Relaxed structures: SiC

The amount of B in SiC was varied, by putting it in place of one Si atom (site 4 of 8) in cells of 48 and 16 atoms. In each cell the atoms and the lattice relaxed.

B substituting for Si (site 4 of 8) in SiC (R3m), 4.17% B, relaxed in PBE (VASP):
48
Lattice="4.6237 -2.6695 0.0005 4.6237 2.6695 0.0002 -1.5398 0.889 20.1265" pbc="T T T"
B 6.166 -0.001 0.003
C 6.164 0.001 1.75
C -0.001 0.001 1.881
C 3.081 0.001 1.882
Si 1.54 0.916 2.453
Si 4.645 0.877 2.453
Si 7.683 0.877 2.454
C 1.541 0.897 4.365
C 4.63 0.886 4.365
C 7.7 0.886 4.365
Si 1.541 -0.888 4.988
Si 4.622 -0.891 4.988
Si 3.085 1.778 4.987
C 1.542 -0.889 6.893
C 4.623 -0.891 6.893
C 3.085 1.778 6.893
Si 0.001 0 7.525
Si 3.083 -0.001 7.525
Si 6.166 -0.001 7.522
C 0.001 -0.001 9.431
C 3.084 -0.001 9.431
C 6.167 -0.001 9.43
Si 1.542 -0.891 10.058
Si 4.625 -0.89 10.059
Si 3.084 1.779 10.058
C 4.625 -0.89 11.957
C 3.084 1.779 11.957
C 6.166 1.779 11.957
Si 3.084 -1.78 12.589
Si 1.543 0.889 12.589
Si 4.625 0.889 12.593
C 3.084 -1.78 14.483
C 1.543 0.889 14.483
C 4.625 0.889 14.491
Si 0.001 0.003 15.122
Si 3.081 -0.003 15.123
Si 6.169 -0.003 15.123
C 0.001 0.01 17.012
C 3.075 -0.006 17.013
C 6.175 -0.006 17.013
Si 4.625 -0.871 17.662
Si 3.101 1.769 17.662
Si 6.149 1.769 17.662
C 4.625 -0.771 19.548
C 3.187 1.719 19.548
C 6.063 1.719 19.548
Si -1.54 0.889 20.121
Si 1.543 0.889 20.121

B substituting for Si (site 4 of 8) in SiC (R3m), 12.5% B, relaxed in PBE (VASP):
16
Lattice="-3.0835 0.0255 -0.0586 1.5638 -2.6577 0.0586 1.9167 0.6482 20.0894" pbc="T T T"
B -2.772 -0.158 0.132
C 0.305 -0.18 1.778
Si 0.312 -1.938 2.446
C 0.295 -1.928 4.344
Si -1.257 -1.032 4.942
C -1.288 -1.015 6.838
Si 0.243 -0.144 7.499
C 0.214 -0.127 9.399
Si 1.742 -1.009 10.074
C 1.701 -0.985 11.968
Si 0.146 -1.843 12.587
C 0.104 -1.818 14.481
Si 0.069 -0.043 15.1
C 0.022 -0.016 16.992
Si 1.555 -0.901 17.679
C 1.486 -0.861 19.562
